Relaxed structures: TaNb2P3

One point defect at a time was put into TaNb2P3: P interstitial; H interstitial. The perfect cell has 48 atoms. Its lattice was held, and the atoms relaxed.

A neutral P interstitial in TaNb2P3 (Cm), 48-atom cell, relaxed in r2SCAN:
49
Lattice="0 6.6638 0 6.6633 3.3319 0 1.6658 -1.6659 -17.1832" pbc="T T T"
Ta 3.355 0.029 -17.179
Ta 3.356 3.361 -17.18
Ta 6.688 3.36 -17.178
Ta 6.688 6.694 -17.178
P 3.357 1.695 -15.29
P 6.685 1.695 -15.287
P 3.357 5.027 -15.29
P 6.685 5.028 -15.288
Nb 1.689 0.029 -14.357
Nb 1.692 3.361 -14.356
Nb 5.02 6.693 -14.351
Nb 5.02 3.361 -14.348
P 3.335 0.029 -12.451
P 3.345 3.362 -12.452
P 6.698 3.362 -12.452
P 6.707 6.694 -12.451
Nb 1.69 1.696 -11.462
Nb 5.021 1.667 -11.542
Nb 1.69 5.028 -11.461
Nb 5.021 5.056 -11.542
P 5.021 3.361 -9.816
P 1.686 0.03 -9.559
P 1.694 3.362 -9.558
P 5.022 6.693 -9.603
Nb 3.39 1.693 -8.609
Nb 3.389 5.03 -8.612
Nb 6.652 5.029 -8.609
Nb 6.653 8.357 -8.609
P 5.021 3.362 -7.585
P 1.69 1.695 -6.67
P 1.69 5.027 -6.668
P 5.021 5.284 -6.509
P 5.022 8.102 -6.508
Nb 3.379 3.362 -5.691
Nb 6.665 3.359 -5.69
Nb 3.264 6.693 -5.614
Nb 6.78 6.693 -5.615
P 3.342 1.703 -3.731
P 3.342 5.019 -3.73
P 6.7 5.019 -3.731
P 6.701 8.366 -3.73
Ta 1.691 3.361 -2.79
Ta 5.022 3.361 -2.828
Ta 1.688 6.693 -2.79
Ta 5.022 6.693 -2.828
P 3.362 3.362 -0.917
P 6.681 3.361 -0.917
P 3.36 6.693 -0.92
P 6.682 6.693 -0.92

A neutral P interstitial in TaNb2P3 (Cm), 48-atom cell, relaxed in PBEsol (doubtful: it relaxed to a cell whose proportions differ from the given one's by over 8%):
49
Lattice="0 6.6304 0 6.6295 3.3152 0 1.6574 -1.6576 -16.9559" pbc="T T T"
Ta 3.338 0.029 -16.952
Ta 3.339 3.344 -16.953
Ta 6.654 3.344 -16.952
Ta 6.654 6.66 -16.951
P 3.34 1.687 -15.077
P 6.651 1.686 -15.074
P 3.34 5.002 -15.077
P 6.651 5.002 -15.074
Nb 1.679 0.029 -14.166
Nb 1.684 3.344 -14.165
Nb 4.995 3.344 -14.157
Nb 4.995 6.659 -14.16
P 3.316 0.029 -12.283
P 3.329 3.345 -12.28
P 6.663 3.345 -12.281
P 6.676 6.661 -12.283
Nb 4.996 1.653 -11.395
Nb 4.996 5.037 -11.394
Nb 1.681 1.687 -11.31
Nb 1.681 5.003 -11.31
P 4.995 3.344 -9.702
P 4.996 6.66 -9.474
P 1.678 0.03 -9.427
P 1.684 3.345 -9.427
Nb 3.373 1.683 -8.493
Nb 3.372 5.006 -8.496
Nb 6.618 5.006 -8.494
Nb 6.619 8.314 -8.493
P 4.995 3.345 -7.49
P 1.681 1.686 -6.586
P 1.681 5.002 -6.585
P 4.996 5.265 -6.416
P 4.996 8.054 -6.415
Nb 3.359 3.344 -5.625
Nb 6.634 3.344 -5.625
Nb 3.239 6.659 -5.546
Nb 6.753 6.66 -5.547
P 3.325 1.695 -3.685
P 3.324 4.992 -3.685
P 6.667 4.993 -3.685
P 6.668 8.326 -3.684
Ta 1.682 3.344 -2.761
Ta 4.997 3.344 -2.797
Ta 1.679 6.659 -2.76
Ta 4.997 6.659 -2.801
P 3.344 3.345 -0.901
P 6.647 3.345 -0.9
P 3.344 6.659 -0.905
P 6.648 6.659 -0.904

A neutral H interstitial in TaNb2P3 (Cm), 48-atom cell, relaxed in r2SCAN:
49
Lattice="0 6.6638 0 6.6633 3.3319 0 1.6658 -1.6659 -17.1832" pbc="T T T"
Ta 3.332 -0.017 -17.179
Ta 3.332 3.315 -17.179
P 3.332 1.649 -15.278
P 6.663 1.649 -15.28
P 3.331 4.981 -15.278
P 6.663 4.981 -15.279
Nb 1.666 -0.017 -14.332
Nb 1.666 3.316 -14.332
Nb 4.998 3.315 -14.333
Nb 4.998 6.647 -14.332
P 3.332 -0.017 -12.419
P 3.332 3.315 -12.419
P 6.663 3.315 -12.419
P 6.663 6.647 -12.419
Nb 1.666 1.649 -11.471
Nb 4.998 1.649 -11.47
Nb 1.666 4.981 -11.471
Nb 4.997 4.981 -11.47
P 1.664 -0.017 -9.555
P 1.667 3.315 -9.555
P 4.997 3.315 -9.556
P 4.997 6.647 -9.554
Nb 3.328 1.649 -8.598
Nb 3.328 4.981 -8.598
Nb 6.667 4.981 -8.598
Nb 6.667 8.313 -8.598
P 1.666 1.649 -6.68
P 4.997 1.671 -6.704
P 1.666 4.981 -6.68
P 4.997 4.959 -6.704
Nb 3.331 3.315 -5.714
Nb 6.664 3.315 -5.714
Nb 3.328 6.647 -5.72
Nb 6.668 6.647 -5.72
H 4.997 6.648 -4.724
P 3.307 1.668 -3.78
P 3.307 4.962 -3.78
P 6.687 4.962 -3.78
P 6.687 8.332 -3.78
Ta 1.658 3.315 -2.83
Ta 4.997 3.315 -2.841
Ta 1.675 6.647 -2.83
Ta 4.998 6.647 -2.824
P 3.333 3.315 -0.938
P 6.662 3.315 -0.938
P 3.33 6.647 -0.93
P 6.665 6.647 -0.93
Ta 4.997 4.982 0.001
Ta 4.997 8.311 0.001

A neutral H interstitial in TaNb2P3 (Cm), 48-atom cell, relaxed in PBEsol (doubtful: it relaxed to a cell whose proportions differ from the given one's by over 8%):
49
Lattice="0 6.6304 0 6.6295 3.3152 0 1.6574 -1.6576 -16.9559" pbc="T T T"
Ta 3.315 -0.017 -16.951
Ta 3.315 3.298 -16.951
Ta 6.629 3.299 -16.954
Ta 6.629 6.613 -16.954
P 3.315 1.641 -15.062
P 6.63 1.641 -15.064
P 3.314 4.956 -15.062
P 6.63 4.956 -15.064
Nb 1.657 -0.017 -14.139
Nb 1.658 3.299 -14.139
Nb 4.973 3.298 -14.14
Nb 4.973 6.614 -14.139
P 3.315 -0.017 -12.246
P 3.315 3.298 -12.246
P 6.629 3.298 -12.246
P 6.63 6.613 -12.246
Nb 1.657 1.641 -11.32
Nb 4.972 1.641 -11.319
Nb 1.658 4.956 -11.32
Nb 4.972 4.956 -11.319
P 1.656 -0.017 -9.425
P 1.659 3.298 -9.425
P 4.972 3.298 -9.425
P 4.972 6.614 -9.424
Nb 3.311 1.64 -8.489
Nb 3.312 4.957 -8.489
Nb 6.633 4.957 -8.489
Nb 6.633 8.271 -8.489
P 1.657 1.641 -6.593
P 4.972 1.662 -6.616
P 4.972 4.934 -6.616
P 1.658 4.956 -6.593
Nb 3.308 6.613 -5.653
Nb 6.637 6.613 -5.654
Nb 3.314 3.298 -5.646
Nb 6.63 3.298 -5.647
H 4.972 6.613 -4.685
P 3.293 1.656 -3.736
P 3.293 4.941 -3.736
P 6.651 4.941 -3.736
P 6.651 8.287 -3.736
Ta 1.65 3.299 -2.801
Ta 4.972 3.298 -2.813
Ta 1.665 6.614 -2.801
Ta 4.973 6.614 -2.792
P 3.316 3.298 -0.923
P 6.628 3.298 -0.923
P 3.312 6.613 -0.913
P 6.632 6.613 -0.912
